Crystal record: Li4Si3GeO10 (P1)

Li4Si3GeO10 was built from Li2Si2O5 (Ccc2) by replacing 25% of the Si by Ge in an ordered pattern.

LDA: plane-wave DFT (VASP), gave the structure
HSE06@PBE: hybrid DFT (GPAW), at the LDA geometry
SevenNet-0+D3(BJ): machine-learned potential, relaxed for itself

Computing times, on virtual CPUs of a shared server
Method | k-points | One run
LDA (VASP) | 4×4×5 | not given
LAK (VASP) | 4×4×5 | not given
HSE06@PBE (GPAW) | 2×2×3 | 3.3 min on 4 CPUs
SevenNet-0+D3(BJ) | n/a | under 1 s on 1 CPU
One run is the wall time to compute the 18-atom cell from scratch, at fixed geometry with those k-points, plus any analysis of its bands, orbitals and charges, which differs between methods.

Band gap (eV): LDA gives 4.59, HSE06@PBE gives 6.63
Formation energy (eV/atom): LDA gives −2.759, SevenNet-0+D3(BJ) gives −2.515
Volume per atom (Å³): LDA gives 11.27, SevenNet-0+D3(BJ) gives 11.67
Bulk modulus (GPa): SevenNet-0+D3(BJ) gives 74
Harmonic-mean electron mass (m_e): LDA gives 0.611

In LDA the gap is indirect; the valence edge is mainly O p.

At 0 K, SevenNet-0+D3(BJ) finds no imaginary vibration in a supercell of 36 atoms.

The crystal is triclinic (P1). Its primitive cell in POSCAR format:
Li4Si3GeO10
1.0
-2.9007 -7.3579 -0.0242
-2.8792 7.3494 0.028
0.0031 -0.0172 -4.7726
Li O Ge Si
4 10 1 3
Direct
0.1017 0.2071 0.5953
0.204 0.0827 0.0949
0.7948 0.907 0.0996
0.8988 0.7874 0.5952
0.7687 0.9102 0.494
0.8933 0.7575 0.9929
0.5088 0.0072 0.5301
0.231 0.0838 0.4919
0.9895 0.4991 0.0235
0.5319 0.2625 0.9277
0.2688 0.5413 0.4612
0.7235 0.4576 0.4278
0.4844 0.7615 0.9404
0.1012 0.2283 0.991
0.1985 0.4933 0.0986
0.794 0.5056 0.0908
0.5204 0.8156 0.5998
0.4868 0.1923 0.5904